Relaxed structures: NbW2MoSe8

One point defect at a time was put into NbW2MoSe8: Se vacancy (next to 2 Nb and 1 W); W vacancy (site 1 of 2); Nb interstitial. The perfect cell has 24 atoms. Its lattice was held, and the atoms relaxed.

A neutral Se vacancy (next to 2 Nb and 1 W) in NbW2MoSe8 (Pmm2), 24-atom cell, relaxed in PBE+D3(BJ) (VASP):
23
Lattice="0 -6.6346 0 5.7473 3.3173 0 0 0 12.6371" pbc="T T T"
W 0.951 -4.975 0.005
Mo 3.835 -3.317 0.007
W 0.951 -1.66 0.005
Se 1.914 -3.317 1.671
Se 4.785 -1.652 1.67
Se 1.92 0 1.667
Se 4.785 1.652 1.67
Se 3.815 -3.317 4.634
Se 1.012 -5.01 4.665
Se 1.012 -1.625 4.665
W 1.918 -3.317 6.318
Nb 4.691 -1.526 6.285
W 2.07 0 6.325
Nb 4.691 1.526 6.285
Se 0.949 -5.007 7.947
Se 0.949 -1.628 7.947
Se 3.849 -3.317 7.961
Se 3.819 0 8.151
Se 1.916 -3.317 10.975
Se 4.788 -1.664 10.976
Se 1.91 0 10.977
Se 4.788 1.664 10.976
Mo 3.835 0 12.633

A neutral W vacancy (site 1 of 2) in NbW2MoSe8 (Pmm2), 24-atom cell, relaxed in PBE+D3(BJ) (VASP):
{"group": "Amm2", "cell": {"a": 12.637, "b": 6.635, "c": 11.495}, "sites": [["Mo", "4d", 0, 0.2481, 0.0848], ["Nb", "2b", 0.5, 0, 0.1626], ["Nb", "2b", 0.5, 0, 0.6615], ["Se", "4c", 0.1289, 0, 0.1697], ["Se", "4c", 0.1312, 0, 0.6675], ["Se", "4c", 0.3684, 0, 0.8337], ["Se", "4c", 0.3684, 0, 0.3339], ["Se", "8f", 0.1289, 0.2478, 0.4169], ["Se", "8f", 0.3634, 0.2499, 0.0807], ["W", "2a", 0, 0, 0.8351], ["W", "4e", 0.5, 0.2499, 0.419]]}

A neutral Nb interstitial in NbW2MoSe8 (Pmm2), 24-atom cell, relaxed in PBE+D3(BJ) (VASP):
25
Lattice="0 -6.6346 0 5.7473 3.3173 0 0 0 12.6371" pbc="T T T"
Se 1.857 -3.317 1.57
Se 4.813 -1.616 1.614
Se 1.898 0 1.592
Se 4.813 1.616 1.614
Nb 0.094 -3.317 3.57
Se 3.63 0 4.536
Se 3.802 -3.317 4.596
Se 1.061 -5.148 4.751
Se 1.061 -1.486 4.751
W 1.921 -3.317 6.331
Nb 4.763 -1.637 6.306
Nb 4.763 1.637 6.306
W 2.011 0 6.498
Se 3.81 -3.317 8.016
Se 0.956 -4.952 8.054
Se 0.956 -1.683 8.054
Se 3.888 0 8.123
Se 1.925 -3.317 10.91
Se 4.761 -1.673 10.902
Se 1.911 0 10.861
Se 4.761 1.673 10.902
W 0.942 -5.004 12.536
W 0.942 -1.63 12.536
Mo 3.838 -3.317 12.591
Mo 3.806 0 12.556
